Computed properties of InLaPt2Al2 (P-3m1)

InLaPt2Al2 was modelled from MgLaPt2Al2 (P-3m1) by replacing Mg by In.

Structure relaxed by r2SCAN in our DFT code. Relaxed separately: the hybrid HSE06 (our DFT code), PBEsol (our DFT code) and the machine-learned potential SevenNet-l3i5.

Computing times, on virtual CPUs of a shared AMD EPYC server
Method | k-points | One run
r2SCAN (our DFT code) | 10×10×5 | 41 s on 1 CPU
r2SCAN (VASP) | 10×10×5 | not given
PBEsol (our DFT code) | 10×10×5 | 29 s on 1 CPU
r2SCAN+SOC (our DFT code) | 10×10×5 | 61 s on 1 CPU
mBEEF (VASP) | 10×10×5 | not given
HSE06 (our DFT code) | 8×8×4 | 33 s on 4 CPUs
SevenNet-l3i5 | n/a | under 1 s on 1 CPU
One run is the wall time to compute the 6-atom cell from scratch, at fixed geometry with those k-points, plus any analysis of its bands, orbitals and charges, which differs between methods.

HSE06 tends to make a metal's bands too wide and its moments too large, so a GGA is often nearer to measurement. The density of states is a broadened average over interpolated bands, and can be 20% or more from the value at the Fermi level itself.

Property | r2SCAN | HSE06 | PBEsol | SevenNet-l3i5
Formation energy (eV/atom) | −0.929 | −0.981 | −0.827 | −0.875
Volume per atom (Å³) | 20.21 | 20.19 | 19.69 | 20.32
Bulk modulus (GPa) | n/a | 108 | 110 | 100
Density of states at E_F (states/eV per atom) | 0.47 | 0.44 | 0.51 | n/a
Shear modulus (GPa) | n/a | 41 | 40 | 24
Debye temperature from elasticity (K) | n/a | 253 | 251 | 196
Highest phonon at Γ (cm⁻¹) | 306 | 309 | 307 | 274

It has no band gap in r2SCAN. It has none in HSE06 either.

At 0 K, r2SCAN finds no imaginary vibration at the zone centre.

Trigonal, P-3m1 (No. 164), with a = 4.409 Å, c = 7.204 Å
In 1b (0, 0, 1/2)
Al 2d (2/3, 1/3, 0.311)
La 1a (0, 0, 0)
Pt 2d (1/3, 2/3, 0.296)